Hf9W3CrAs (P63/mmc)

The starting structure is that of Hf9W4P (P63/mmc), with the W on one of its sites replaced by Cr, and P replaced by As.

Method
VASP relaxed the atoms and the lattice in PBE, with PBE PAW potentials (Cr_pv, As, Hf_pv, W_sv), a 520 eV cutoff, Gaussian smearing of 0.1 eV and 4×4×3 k-points along the computed cell's own vectors. The spins are collinear and spin–orbit coupling is left out, so no moment has an orbital part. An atom's moment is the part within a sphere round it, so the atoms' moments needn't add up to the cell's.

Computing times, on virtual CPUs of a shared server
Method | k-points | Work | Runs | Total CPU time
PBE (VASP) | 4×4×3 | 1 cell of 28 atoms, relaxed | 3 | 4.3 h
A total includes any relaxation, mostly from another method's geometry, and further runs for band edges, spin states, other properties or references, whose cells and meshes can differ.

The PBE formation energy is against the pure elements, each relaxed by the same method, and has no fitted corrections. In a test on known compounds, such values lay typically 0.05 eV per atom from measured enthalpies, and over 0.18 in one case of ten. It doesn't show whether the crystal is stable against other compounds.

Results
Net spin moment of the 28-atom cell: PBE gives 0.00 μB
Formation energy: PBE gives −0.244 eV/atom
Volume: PBE gives 19.97 Å³ per atom

In PBE the state given has no atom with a moment of 0.1 μB or more, and no gap or one of under 0.1 eV. Its spins started with sizes of 3 μB on Cr. The crystal was first relaxed from a start with parallel spins, and one other pattern of signs was then tried at that geometry. That ended with much the same moments as the first. An order that wasn't tried may lie lower. The relaxation kept the symmetry of the atoms and their starting spins. Any distortions of under 0.02 Å were then averaged out.

Structure
The crystal is hexagonal (P63/mmc). Its 28-atom cell in JSON:
{"lattice_angstrom": [[8.6531, 0.0, 0.0], [-4.3265, 7.4938, 0.0], [0.0, 0.0, 8.6226]], "species": ["Cr", "Cr", "As", "As", "Hf", "Hf", "Hf", "Hf", "Hf", "Hf", "Hf", "Hf", "Hf", "Hf", "Hf", "Hf", "Hf", "Hf", "Hf", "Hf", "Hf", "Hf", "W", "W", "W", "W", "W", "W"], "fractional": [[0.0, 0.0, 0.5], [0.0, 0.0, 0.0], [0.3333, 0.6667, 0.25], [0.6667, 0.3333, 0.75], [0.1929, 0.8071, 0.4529], [0.1929, 0.3858, 0.4529], [0.6142, 0.8071, 0.4529], [0.8071, 0.1929, 0.5471], [0.8071, 0.6142, 0.5471], [0.3858, 0.1929, 0.5471], [0.8071, 0.1929, 0.9529], [0.8071, 0.6142, 0.9529], [0.3858, 0.1929, 0.9529], [0.1929, 0.8071, 0.0471], [0.1929, 0.3858, 0.0471], [0.6142, 0.8071, 0.0471], [0.5406, 0.4594, 0.25], [0.5406, 0.0812, 0.25], [0.9188, 0.4594, 0.25], [0.4594, 0.5406, 0.75], [0.4594, 0.9188, 0.75], [0.0812, 0.5406, 0.75], [0.8927, 0.1073, 0.25], [0.8927, 0.7854, 0.25], [0.2146, 0.1073, 0.25], [0.1073, 0.8927, 0.75], [0.1073, 0.2146, 0.75], [0.7854, 0.8927, 0.75]]}

Spin moments in μB, in the same order of atoms:
PBE: 0.00 0.00 0.00 0.00 0.00 0.00 0.00 0.00 0.00 0.00 0.00 0.00 0.00 0.00 0.00 0.00 0.00 0.00 0.00 0.00 0.00 0.00 0.00 0.00 0.00 0.00 0.00 0.00